Relaxed structures: PtPdZn4

The outermost plane of Zn on both faces of a (100) film of PtPdZn4 was replaced by Mg, Ag or Cd. The film has 12 atoms in its cell. They relaxed, at the in-plane lattice that an earlier step gave it.

A (100) film of PtPdZn4, about 8 Å thick (on the ordered crystal's own axes), relaxed in PBEsol:
12
Lattice="3.6715 0 0 0 5.563 0 0 0 19.7534" pbc="T T F"
Zn 0 0.016 6.612
Zn 0 2.776 6.61
Pt 1.836 1.394 7.836
Pd 1.836 4.178 7.808
Zn 0 0.007 9.23
Zn 0 2.797 9.23
Zn 1.836 1.413 10.523
Zn 1.836 4.185 10.524
Pt 0 0.026 11.917
Pd 0 2.804 11.945
Zn 1.836 1.404 13.142
Zn 1.836 4.207 13.143

A (100) film of PtPdZn4, about 8 Å thick (on the ordered crystal's own axes), with Mg for the outermost Zn, relaxed in PBEsol:
12
Lattice="3.6715 0 0 0 5.563 0 0 0 19.5343" pbc="T T F"
Mg 0 0.019 6.333
Mg 0 2.781 6.323
Pd 1.836 4.181 7.731
Pt 1.836 1.401 7.753
Zn 0 0.006 9.102
Zn 0 2.801 9.097
Zn 1.836 1.414 10.433
Zn 1.836 4.182 10.437
Pt 0 0.019 11.782
Pd 0 2.802 11.803
Mg 1.836 1.401 13.201
Mg 1.836 4.202 13.212

A (100) film of PtPdZn4, about 8 Å thick (on the ordered crystal's own axes), with Ag for the outermost Zn, relaxed in PBEsol:
12
Lattice="3.6715 0 0 0 5.563 0 0 0 19.5343" pbc="T T F"
Ag 0 0.026 6.25
Ag 0 2.8 6.236
Pd 1.836 4.19 7.832
Pt 1.836 1.416 7.872
Zn 0 0.013 9.032
Zn 0 2.807 9.035
Zn 1.836 1.407 10.502
Zn 1.836 4.175 10.499
Pt 0 0.004 11.662
Pd 0 2.792 11.703
Ag 1.836 1.394 13.285
Ag 1.836 4.183 13.299

A (100) film of PtPdZn4, about 8 Å thick (on the ordered crystal's own axes), with Cd for the outermost Zn, relaxed in PBEsol:
12
Lattice="3.6715 0 0 0 5.563 0 0 0 19.5343" pbc="T T F"
Cd 0 0.013 6.166
Cd 0 2.796 6.162
Pt 1.836 1.405 7.83
Pd 1.836 4.185 7.787
Zn 0 0.007 9.074
Zn 0 2.803 9.082
Zn 1.836 1.413 10.46
Zn 1.836 4.18 10.452
Pt 0 0.014 11.705
Pd 0 2.797 11.748
Cd 1.836 1.406 13.368
Cd 1.836 4.186 13.372
